Sc2O2S (P-3m1)

This crystal was modelled from Bi2O2S (P-3m1) by replacing Bi by Sc.

VASP relaxed the cell in r2SCAN, with PBE PAW potentials (O, S, Sc_sv), a 520 eV cutoff, Gaussian smearing of 0.1 eV. That geometry also served for the hybrid HSE06 (VASP).

Computing times, on virtual CPUs of a shared Intel Xeon server
Method | k-points | One run
r2SCAN (VASP) | 9×9×5 | 83 s on 1 CPU
MVS (VASP) | 9×9×5 | 90 s on 1 CPU
LAK (VASP) | 9×9×5 | 2.4 min on 1 CPU
HSE06 (VASP) | 5×5×3 | 3.4 min on 6 CPUs
PBEsol0 (VASP) | 5×5×3 | 4 min on 12 CPUs
RPA@r2SCAN (VASP) | n/a | 46 min on 8 CPUs
HSE06+BSE (VASP) | 9×9×5 | 11 min on 16 CPUs
One run is the wall time to compute the 5-atom cell from scratch, at fixed geometry with those k-points, plus any analysis of its bands, orbitals and charges, which differs between methods. Semilocal runs correct the energies, forces and stresses of PBEsol0 (VASP) for a coarse k-mesh, and a single run's time leaves them out. The time of a method with +BSE in its name includes its semilocal bands and screening, but not the run whose gap it borrows. The RPA's time for a cell covers about twenty starts of its program, on the primitive cell and several k-meshes, which count as one run.

The formation energy's elemental references include the S8 molecule. A mobility here is the drift mobility that phonons alone allow, with no impurities, defects or alloy disorder; a Hall mobility can be 0.6 to 2 times that. It is from the Boltzmann equation at the r2SCAN geometry, with bands fitted to a separate HSE06 run and spin–orbit coupling added. The phonons and couplings are PBEsol's, as the program for them takes no meta-GGA. The phonons are adjusted to match the speeds of sound and zone-centre vibrations of r2SCAN (VASP), and PBEsol's permittivity is lowered by a rule tuned to measured ones. In tests with r2SCAN the mobility was 0.7 to 1.2 times the highest measured one for the purest crystals (Si, Ge, GaAs and InP). Across 33 crystals this ratio was typically 1.3, as it was with PBEsol, and between 0.8 and 5 in four cases out of five. A change of under about 10% can be numerical.

data_Sc2O2S
_symmetry_space_group_name_H-M 'P-3m1'
_symmetry_Int_Tables_number 164
_cell_length_a 3.541
_cell_length_b 3.541
_cell_length_c 6.268
_cell_angle_alpha 90
_cell_angle_beta 90
_cell_angle_gamma 120
loop_
_atom_site_label
_atom_site_fract_x
_atom_site_fract_y
_atom_site_fract_z
O1 0.6667 0.3333 0.3704
S1 0 0 0
Sc1 0.3333 0.6667 0.2859

At 0 K, r2SCAN finds no imaginary vibration at the zone centre. The RPA's numerical error is about 5 meV per atom in a crystal with a clear gap and 15 in one without, or at times three times that, so it doesn't resolve smaller differences. In RPA@r2SCAN (VASP), at the r2SCAN geometry, this crystal's formation energy from the elements is −3.362 eV/atom.

Band gap (eV): r2SCAN gives 2.42, HSE06 gives 3.25
Formation energy (eV/atom): r2SCAN gives −3.358
Volume per atom (Å³): r2SCAN gives 13.61
Electron mobility at 300 K (mean over directions), in cm²/(V s): r2SCAN gives 61.8

In r2SCAN the gap is indirect; the valence edge is mainly S p; the conduction edge is mainly Sc d. Excitons were added by the Bethe-Salpeter equation (HSE06+BSE, in VASP), on r2SCAN bands moved rigidly to the gap of HSE06. In tests, such excitons' binding energies lay 10 to 90% above those of published calculations. The ions are held still. In a polar crystal their screening weakens the real binding, at times severalfold if it is well under 1 eV. The equation's k-mesh and limited bands can put its refractive index 5% off, or 10% near the absorption edge. HSE06's gap is often 1 to 3 eV too narrow in a wide-gap crystal, and about 1 eV in a thin film, which puts the excitons too low by as much, and an index up to 15% too high. In HSE06+BSE, the lowest direct exciton's binding energy is 0.36 eV, the lowest bright exciton's energy is 3.79 eV and the mean refractive index at 589 nm is 2.53. The binding energy counts from the smallest direct gap, and that exciton is bright.

A sample of this composition has been made, with a cell that fits P63/mmc (Julien-Pouzol et al., 1978).